Relaxed structures: ZnS

The outermost plane of S on both faces of a (110) film of ZnS was replaced by O or Se. The film has 10 atoms in its cell. They relaxed, at the in-plane lattice that an earlier step gave it.

A (110) film of ZnS, about 10 Å thick, with O for the outermost S, relaxed in PBEsol (VASP):
10
Lattice="5.3548 0 0 0 3.7865 0 0 0 20.8554" pbc="T T F"
O 2.279 3.155 7.114
Zn 2.868 1.262 7.251
S 4.875 1.262 8.457
Zn 0.869 3.155 8.469
Zn 3.594 1.262 10.428
S 2.2 3.155 10.428
S 4.875 1.262 12.399
Zn 0.869 3.155 12.387
Zn 2.868 1.262 13.604
O 2.279 3.155 13.742
